Relaxed structures: Hf2Zr3TaN6

The amount of Nb in Hf2Zr3TaN6 was varied, by putting it in place of one Hf atom (site 2 of 2) in cells of 36 and 24 atoms. In each cell the atoms and the lattice relaxed.

Nb substituting for Hf (site 2 of 2) in Hf2Zr3TaN6 (P3m1), 16.7% Nb, relaxed in r2SCAN (VASP):
{"group": "P31m", "cell": {"a": 5.397, "c": 16.491}, "sites": [["Hf", "2b", "1/3", "2/3", 0.9172], ["Hf", "3c", 0, 0.667, 0.0823], ["N", "3c", 0, 0.3331, 0.3327], ["N", "3c", 0, 0.3332, 0.9997], ["N", "3c", 0, 0.3335, 0.8362], ["N", "3c", 0, 0.3335, 0.1635], ["N", "3c", 0, 0.3335, 0.6633], ["N", "3c", 0, 0.3335, 0.5046], ["Nb", "1a", 0, 0, 0.9169], ["Ta", "1a", 0, 0, 0.5837], ["Ta", "2b", "1/3", "2/3", 0.5842], ["Zr", "1a", 0, 0, 0.2491], ["Zr", "2b", "1/3", "2/3", 0.249], ["Zr", "3c", 0, 0.6659, 0.4155], ["Zr", "3c", 0, 0.6695, 0.752]]}

Nb substituting for Hf (site 2 of 2) in Hf2Zr3TaN6 (P3m1), 16.7% Nb, relaxed in PBE (VASP):
{"group": "P31m", "cell": {"a": 5.417, "c": 16.523}, "sites": [["Hf", "2b", "1/3", "2/3", 0.917], ["Hf", "3c", 0, 0.667, 0.0825], ["N", "3c", 0, 0.3322, 0.9994], ["N", "3c", 0, 0.3325, 0.8357], ["N", "3c", 0, 0.3331, 0.333], ["N", "3c", 0, 0.3334, 0.6632], ["N", "3c", 0, 0.3335, 0.5047], ["N", "3c", 0, 0.3335, 0.1639], ["Nb", "1a", 0, 0, 0.9165], ["Ta", "1a", 0, 0, 0.5837], ["Ta", "2b", "1/3", "2/3", 0.5841], ["Zr", "1a", 0, 0, 0.2493], ["Zr", "2b", "1/3", "2/3", 0.2493], ["Zr", "3c", 0, 0.6662, 0.4157], ["Zr", "3c", 0, 0.6686, 0.7518]]}

Nb substituting for Hf (site 2 of 2) in Hf2Zr3TaN6 (P3m1), 25% Nb, relaxed in r2SCAN (VASP):
24
Lattice="3.1089 0 0 -1.5545 2.6924 0 0 0 33.057" pbc="T T T"
Hf 1.554 0.897 1.358
N 0 1.795 2.697
Zr 0 0 4.108
N 0 1.795 5.487
Zr 1.554 0.897 6.858
N 0 1.795 8.333
Ta 0 0 9.645
N 0 1.795 10.956
Zr 1.554 0.897 12.408
N 0 1.795 13.851
Nb 0 0 15.166
N 0 1.795 16.509
Hf 1.554 0.897 17.921
N 0 1.795 19.237
Zr 0 0 20.649
N 0 1.795 22.03
Zr 1.554 0.897 23.408
N 0 1.795 24.874
Ta 0 0 26.183
N 0 1.795 27.496
Zr 1.554 0.897 28.962
N 0 1.795 30.347
Hf 0 0 31.683
N 0 1.795 33.047

Nb substituting for Hf (site 2 of 2) in Hf2Zr3TaN6 (P3m1), 25% Nb, relaxed in PBE (VASP):
24
Lattice="3.1203 0 0 -1.5601 2.7023 0 0 0 33.1129" pbc="T T T"
Hf 1.56 0.901 1.366
N 0 1.802 2.713
Zr 0 0 4.124
N 0 1.802 5.507
Zr 1.56 0.901 6.878
N 0 1.802 8.355
Ta 0 0 9.667
N 0 1.802 10.98
Zr 1.56 0.901 12.432
N 0 1.802 13.872
Nb 0 0 15.185
N 0 1.802 16.525
Hf 1.56 0.901 17.945
N 0 1.802 19.271
Zr 0 0 20.683
N 0 1.802 22.068
Zr 1.56 0.901 23.444
N 0 1.802 24.913
Ta 0 0 26.222
N 0 1.802 27.535
Zr 1.56 0.901 29.002
N 0 1.802 30.386
Hf 0 0 31.734
N 0 1.802 33.104
